Relaxed structures: Hf2ZrSnS8

In Hf2ZrSnS8, every S atom was replaced by Se or Te. Each began in the structure of Hf2ZrSnS8, and the atoms and the lattice relaxed within its symmetry.

Hf2ZrSnS8 (P2/m), relaxed in vdW-DF-C09 (SIESTA):
{"group": "P2/m", "cell": {"a": 6.3, "b": 3.622, "c": 11.443, "beta": 90.72}, "sites": [["Hf", "1a", 0, 0, 0], ["Hf", "1e", 0.5, 0.5, 0], ["S", "2m", 0.3299, 0, 0.8742], ["S", "2m", 0.3313, 0, 0.3679], ["S", "2n", 0.159, 0.5, 0.6317], ["S", "2n", 0.1696, 0.5, 0.1265], ["Sn", "1h", 0.5, 0.5, 0.5], ["Zr", "1c", 0, 0, 0.5]]}

Hf2ZrSnSe8 (P2/m), relaxed in PBE+D3(BJ) (VASP):
{"group": "P2/m", "cell": {"a": 6.541, "b": 3.741, "c": 12.126, "beta": 90.69}, "sites": [["Hf", "1a", 0, 0, 0], ["Hf", "1e", 0.5, 0.5, 0], ["Se", "2m", 0.3291, 0, 0.3668], ["Se", "2m", 0.3295, 0, 0.8712], ["Se", "2n", 0.1605, 0.5, 0.6337], ["Se", "2n", 0.17, 0.5, 0.1295], ["Sn", "1h", 0.5, 0.5, 0.5], ["Zr", "1c", 0, 0, 0.5]]}

Hf2ZrSnSe8 (P2/m), relaxed in vdW-DF-C09 (SIESTA):
{"group": "P2/m", "cell": {"a": 6.566, "b": 3.756, "c": 12.16, "beta": 90.58}, "sites": [["Hf", "1a", 0, 0, 0], ["Hf", "1e", 0.5, 0.5, 0], ["Se", "2m", 0.3266, 0, 0.3659], ["Se", "2m", 0.3299, 0, 0.8721], ["Se", "2n", 0.1587, 0.5, 0.6335], ["Se", "2n", 0.1695, 0.5, 0.1284], ["Sn", "1h", 0.5, 0.5, 0.5], ["Zr", "1c", 0, 0, 0.5]]}

Hf2ZrSnTe8 (P2/m), relaxed in vdW-DF-C09 (SIESTA):
{"group": "P2/m", "cell": {"a": 7.004, "b": 3.934, "c": 13.248, "beta": 90.29}, "sites": [["Hf", "1a", 0, 0, 0], ["Hf", "1e", 0.5, 0.5, 0], ["Sn", "1h", 0.5, 0.5, 0.5], ["Te", "2m", 0.32, 0, 0.6378], ["Te", "2m", 0.3318, 0, 0.1316], ["Te", "2n", 0.156, 0.5, 0.3632], ["Te", "2n", 0.1678, 0.5, 0.8683], ["Zr", "1c", 0, 0, 0.5]]}

Hf2ZrSnSe8 (P2/m), held on the lattice of Hf2ZrSnS8, relaxed in PBE+D3(BJ) (VASP):
{"group": "P2/m", "cell": {"a": 6.301, "b": 3.621, "c": 11.543, "beta": 90.8}, "sites": [["Hf", "1a", 0, 0, 0], ["Hf", "1e", 0.5, 0.5, 0], ["Se", "2m", 0.3288, 0, 0.358], ["Se", "2m", 0.3291, 0, 0.8622], ["Se", "2n", 0.1604, 0.5, 0.6428], ["Se", "2n", 0.1704, 0.5, 0.1391], ["Sn", "1h", 0.5, 0.5, 0.5], ["Zr", "1c", 0, 0, 0.5]]}

Hf2ZrSnSe8 (P2/m), held on the lattice of Hf2ZrSnS8, relaxed in vdW-DF-C09 (SIESTA):
{"group": "P2/m", "cell": {"a": 6.302, "b": 3.623, "c": 11.442, "beta": 90.71}, "sites": [["Hf", "1a", 0, 0, 0], ["Hf", "1e", 0.5, 0.5, 0], ["Se", "2m", 0.327, 0, 0.3561], ["Se", "2m", 0.3297, 0, 0.8616], ["Se", "2n", 0.1591, 0.5, 0.6438], ["Se", "2n", 0.1698, 0.5, 0.1394], ["Sn", "1h", 0.5, 0.5, 0.5], ["Zr", "1c", 0, 0, 0.5]]}
